Relaxed structures: Ba2AgZn3Sb4

In Ba2AgZn3Sb4, one Sb atom in 12 (site 1 of 3) was replaced by Ge, Sn or Pb. All runs used one cell of 30 atoms, in which the atoms and the lattice relaxed.

Ba2AgZn3Sb4 (C222), relaxed in r2SCAN:
{"group": "C222", "cell": {"a": 7.09, "b": 7.182, "c": 10.478}, "sites": [["Ag", "2a", 0, 0, 0], ["Ba", "4k", 0.25, 0.25, 0.7559], ["Sb", "2c", 0, 0.5, 0.5], ["Sb", "2d", 0, 0, 0.5], ["Sb", "4k", 0.25, 0.25, 0.1304], ["Zn", "2b", 0, 0.5, 0], ["Zn", "4k", 0.25, 0.25, 0.3852]]}

Ba2AgZn3Sb4 (C222), relaxed in HSE06:
{"group": "C222", "cell": {"a": 7.088, "b": 7.191, "c": 10.536}, "sites": [["Ag", "2a", 0, 0, 0], ["Ba", "4k", 0.25, 0.25, 0.7538], ["Sb", "2c", 0, 0.5, 0.5], ["Sb", "2d", 0, 0, 0.5], ["Sb", "4k", 0.25, 0.25, 0.1306], ["Zn", "2b", 0, 0.5, 0], ["Zn", "4k", 0.25, 0.25, 0.3845]]}

Ba2AgZn3Sb4 (C222), relaxed in HISS:
{"group": "C222", "cell": {"a": 7.057, "b": 7.185, "c": 10.502}, "sites": [["Ag", "2a", 0, 0, 0], ["Ba", "4k", 0.25, 0.25, 0.7532], ["Sb", "2c", 0, 0.5, 0.5], ["Sb", "2d", 0, 0, 0.5], ["Sb", "4k", 0.25, 0.25, 0.1313], ["Zn", "2b", 0, 0.5, 0], ["Zn", "4k", 0.25, 0.25, 0.3849]]}

Ge substituting for Sb (site 1 of 3) in Ba2AgZn3Sb4 (C222), 1 in 12, relaxed in r2SCAN:
{"group": "C222", "cell": {"a": 7.078, "b": 21.104, "c": 10.56}, "sites": [["Ag", "2a", 0, 0, 0], ["Ag", "4g", 0, 0.3335, 0], ["Ba", "4k", 0.25, 0.25, 0.7523], ["Ba", "8l", 0.2476, 0.4179, 0.2474], ["Ge", "2c", 0, 0.5, 0.5], ["Sb", "2d", 0, 0, 0.5], ["Sb", "4h", 0, 0.1622, 0.5], ["Sb", "4h", 0, 0.3331, 0.5], ["Sb", "4k", 0.25, 0.25, 0.1323], ["Sb", "8l", 0.2498, 0.0833, 0.8672], ["Zn", "2b", 0, 0.5, 0], ["Zn", "4g", 0, 0.1664, 0], ["Zn", "4k", 0.25, 0.25, 0.3857], ["Zn", "8l", 0.2304, 0.4227, 0.6138]]}

Ge substituting for Sb (site 1 of 3) in Ba2AgZn3Sb4 (C222), 1 in 12, relaxed in PBEsol:
{"group": "C222", "cell": {"a": 6.971, "b": 20.848, "c": 10.429}, "sites": [["Ag", "2b", 0, 0.5, 0], ["Ag", "4g", 0, 0.1664, 0], ["Ba", "4k", 0.25, 0.25, 0.2468], ["Ba", "8l", 0.2475, 0.0821, 0.7535], ["Ge", "2d", 0, 0, 0.5], ["Sb", "2c", 0, 0.5, 0.5], ["Sb", "4h", 0, 0.1666, 0.5], ["Sb", "4h", 0, 0.3372, 0.5], ["Sb", "4k", 0.25, 0.25, 0.8687], ["Sb", "8l", 0.2492, 0.4165, 0.1319], ["Zn", "2a", 0, 0, 0], ["Zn", "4g", 0, 0.3334, 0], ["Zn", "4k", 0.25, 0.25, 0.6157], ["Zn", "8l", 0.2319, 0.0774, 0.3848]]}

Ge substituting for Sb (site 1 of 3) in Ba2AgZn3Sb4 (C222), 1 in 12, relaxed in HSE06:
{"group": "C222", "cell": {"a": 7.176, "b": 20.888, "c": 10.613}, "sites": [["Ag", "2a", 0, 0, 0], ["Ag", "4g", 0, 0.3335, 0], ["Ba", "4k", 0.25, 0.25, 0.7486], ["Ba", "8l", 0.2451, 0.4179, 0.2504], ["Ge", "2c", 0, 0.5, 0.5], ["Sb", "2d", 0, 0, 0.5], ["Sb", "4h", 0, 0.1555, 0.5], ["Sb", "4h", 0, 0.328, 0.5], ["Sb", "4k", 0.25, 0.25, 0.1329], ["Sb", "8l", 0.2498, 0.0833, 0.8662], ["Zn", "2b", 0, 0.5, 0], ["Zn", "4g", 0, 0.1664, 0], ["Zn", "4k", 0.25, 0.25, 0.3857], ["Zn", "8l", 0.2245, 0.4212, 0.613]]}

Ge substituting for Sb (site 1 of 3) in Ba2AgZn3Sb4 (C222), 1 in 12, relaxed in HISS:
{"group": "C222", "cell": {"a": 7.159, "b": 20.824, "c": 10.586}, "sites": [["Ag", "2a", 0, 0, 0], ["Ag", "4g", 0, 0.3336, 0], ["Ba", "4k", 0.25, 0.25, 0.7482], ["Ba", "8l", 0.2443, 0.4181, 0.2514], ["Ge", "2c", 0, 0.5, 0.5], ["Sb", "2d", 0, 0, 0.5], ["Sb", "4h", 0, 0.1539, 0.5], ["Sb", "4h", 0, 0.3265, 0.5], ["Sb", "4k", 0.25, 0.25, 0.1333], ["Sb", "8l", 0.2499, 0.4168, 0.8656], ["Zn", "2b", 0, 0.5, 0], ["Zn", "4g", 0, 0.1662, 0], ["Zn", "4k", 0.25, 0.25, 0.3857], ["Zn", "8l", 0.2227, 0.4207, 0.6126]]}

Sn substituting for Sb (site 1 of 3) in Ba2AgZn3Sb4 (C222), 1 in 12, relaxed in r2SCAN:
{"group": "C222", "cell": {"a": 7.109, "b": 21.277, "c": 10.567}, "sites": [["Ag", "2a", 0, 0, 0], ["Ag", "4g", 0, 0.3319, 0], ["Ba", "4k", 0.25, 0.25, 0.7517], ["Ba", "8l", 0.2495, 0.4173, 0.2435], ["Sb", "2d", 0, 0, 0.5], ["Sb", "4h", 0, 0.1672, 0.5], ["Sb", "4h", 0, 0.3362, 0.5], ["Sb", "4k", 0.25, 0.25, 0.1335], ["Sb", "8l", 0.2482, 0.0845, 0.8707], ["Sn", "2c", 0, 0.5, 0.5], ["Zn", "2b", 0, 0.5, 0], ["Zn", "4g", 0, 0.168, 0], ["Zn", "4k", 0.25, 0.25, 0.3869], ["Zn", "8l", 0.2486, 0.4184, 0.6188]]}

Sn substituting for Sb (site 1 of 3) in Ba2AgZn3Sb4 (C222), 1 in 12, relaxed in PBEsol:
{"group": "C222", "cell": {"a": 7.01, "b": 21.001, "c": 10.433}, "sites": [["Ag", "2a", 0, 0, 0], ["Ag", "4g", 0, 0.332, 0], ["Ba", "4k", 0.25, 0.25, 0.7526], ["Ba", "8l", 0.2493, 0.4173, 0.243], ["Sb", "2d", 0, 0, 0.5], ["Sb", "4h", 0, 0.1662, 0.5], ["Sb", "4h", 0, 0.3349, 0.5], ["Sb", "4k", 0.25, 0.25, 0.1324], ["Sb", "8l", 0.2484, 0.0844, 0.8718], ["Sn", "2c", 0, 0.5, 0.5], ["Zn", "2b", 0, 0.5, 0], ["Zn", "4g", 0, 0.168, 0], ["Zn", "4k", 0.25, 0.25, 0.3854], ["Zn", "8l", 0.2475, 0.4183, 0.62]]}

Sn substituting for Sb (site 1 of 3) in Ba2AgZn3Sb4 (C222), 1 in 12, relaxed in HSE06:
{"group": "C222", "cell": {"a": 7.115, "b": 21.281, "c": 10.629}, "sites": [["Ag", "2a", 0, 0, 0], ["Ag", "4g", 0, 0.3318, 0], ["Ba", "4k", 0.25, 0.25, 0.7492], ["Ba", "8l", 0.2495, 0.4172, 0.2455], ["Sb", "2d", 0, 0, 0.5], ["Sb", "4h", 0, 0.168, 0.5], ["Sb", "4h", 0, 0.3371, 0.5], ["Sb", "4k", 0.25, 0.25, 0.134], ["Sb", "8l", 0.2484, 0.0845, 0.8706], ["Sn", "2c", 0, 0.5, 0.5], ["Zn", "2b", 0, 0.5, 0], ["Zn", "4g", 0, 0.1681, 0], ["Zn", "4k", 0.25, 0.25, 0.3863], ["Zn", "8l", 0.2496, 0.0818, 0.6196]]}

Sn substituting for Sb (site 1 of 3) in Ba2AgZn3Sb4 (C222), 1 in 12, relaxed in HISS:
{"group": "C222", "cell": {"a": 7.2, "b": 21.018, "c": 10.577}, "sites": [["Ag", "2a", 0, 0, 0], ["Ag", "4g", 0, 0.3319, 0], ["Ba", "4k", 0.25, 0.25, 0.7473], ["Ba", "8l", 0.2481, 0.0831, 0.2476], ["Sb", "2d", 0, 0, 0.5], ["Sb", "4h", 0, 0.1738, 0.5], ["Sb", "4h", 0, 0.345, 0.5], ["Sb", "4k", 0.25, 0.25, 0.1346], ["Sb", "8l", 0.2487, 0.0843, 0.8691], ["Sn", "2c", 0, 0.5, 0.5], ["Zn", "2b", 0, 0.5, 0], ["Zn", "4g", 0, 0.1677, 0], ["Zn", "4k", 0.25, 0.25, 0.3876], ["Zn", "8l", 0.2406, 0.0824, 0.6173]]}

Pb substituting for Sb (site 1 of 3) in Ba2AgZn3Sb4 (C222), 1 in 12, relaxed in r2SCAN:
{"group": "C222", "cell": {"a": 7.122, "b": 21.36, "c": 10.564}, "sites": [["Ag", "2a", 0, 0, 0], ["Ag", "4g", 0, 0.3314, 0], ["Ba", "4k", 0.25, 0.25, 0.7514], ["Ba", "8l", 0.2499, 0.4169, 0.2421], ["Pb", "2c", 0, 0.5, 0.5], ["Sb", "2d", 0, 0, 0.5], ["Sb", "4h", 0, 0.1689, 0.5], ["Sb", "4h", 0, 0.338, 0.5], ["Sb", "4k", 0.25, 0.25, 0.1338], ["Sb", "8l", 0.2476, 0.085, 0.8718], ["Zn", "2b", 0, 0.5, 0], ["Zn", "4g", 0, 0.1684, 0], ["Zn", "4k", 0.25, 0.25, 0.3871], ["Zn", "8l", 0.2426, 0.0837, 0.6202]]}

Pb substituting for Sb (site 1 of 3) in Ba2AgZn3Sb4 (C222), 1 in 12, relaxed in PBEsol:
{"group": "C222", "cell": {"a": 7.026, "b": 21.044, "c": 10.442}, "sites": [["Ag", "2a", 0, 0, 0], ["Ag", "4g", 0, 0.3313, 0], ["Ba", "4k", 0.25, 0.25, 0.7525], ["Ba", "8l", 0.2499, 0.0831, 0.2412], ["Pb", "2c", 0, 0.5, 0.5], ["Sb", "2d", 0, 0, 0.5], ["Sb", "4h", 0, 0.1674, 0.5], ["Sb", "4h", 0, 0.3358, 0.5], ["Sb", "4k", 0.25, 0.25, 0.1329], ["Sb", "8l", 0.2481, 0.0848, 0.873], ["Zn", "2b", 0, 0.5, 0], ["Zn", "4g", 0, 0.1686, 0], ["Zn", "4k", 0.25, 0.25, 0.3857], ["Zn", "8l", 0.2451, 0.0836, 0.6218]]}

Pb substituting for Sb (site 1 of 3) in Ba2AgZn3Sb4 (C222), 1 in 12, relaxed in HSE06:
{"group": "C222", "cell": {"a": 7.125, "b": 21.383, "c": 10.623}, "sites": [["Ag", "2a", 0, 0, 0], ["Ag", "4g", 0, 0.3311, 0], ["Ba", "4k", 0.25, 0.25, 0.7486], ["Ba", "8l", 0.2499, 0.0832, 0.2438], ["Pb", "2c", 0, 0.5, 0.5], ["Sb", "2d", 0, 0, 0.5], ["Sb", "4h", 0, 0.1691, 0.5], ["Sb", "4h", 0, 0.3385, 0.5], ["Sb", "4k", 0.25, 0.25, 0.1345], ["Sb", "8l", 0.2478, 0.085, 0.8717], ["Zn", "2b", 0, 0.5, 0], ["Zn", "4g", 0, 0.1686, 0], ["Zn", "4k", 0.25, 0.25, 0.3869], ["Zn", "8l", 0.2419, 0.0836, 0.621]]}

Pb substituting for Sb (site 1 of 3) in Ba2AgZn3Sb4 (C222), 1 in 12, relaxed in HISS:
{"group": "C222", "cell": {"a": 7.106, "b": 21.332, "c": 10.584}, "sites": [["Ag", "2a", 0, 0, 0], ["Ag", "4g", 0, 0.3313, 0], ["Ba", "4k", 0.25, 0.25, 0.7478], ["Ba", "8l", 0.2498, 0.0831, 0.2449], ["Pb", "2c", 0, 0.5, 0.5], ["Sb", "2d", 0, 0, 0.5], ["Sb", "4h", 0, 0.1704, 0.5], ["Sb", "4h", 0, 0.3401, 0.5], ["Sb", "4k", 0.25, 0.25, 0.1349], ["Sb", "8l", 0.2481, 0.0848, 0.8707], ["Zn", "2b", 0, 0.5, 0], ["Zn", "4g", 0, 0.1683, 0], ["Zn", "4k", 0.25, 0.25, 0.387], ["Zn", "8l", 0.2392, 0.0838, 0.6201]]}
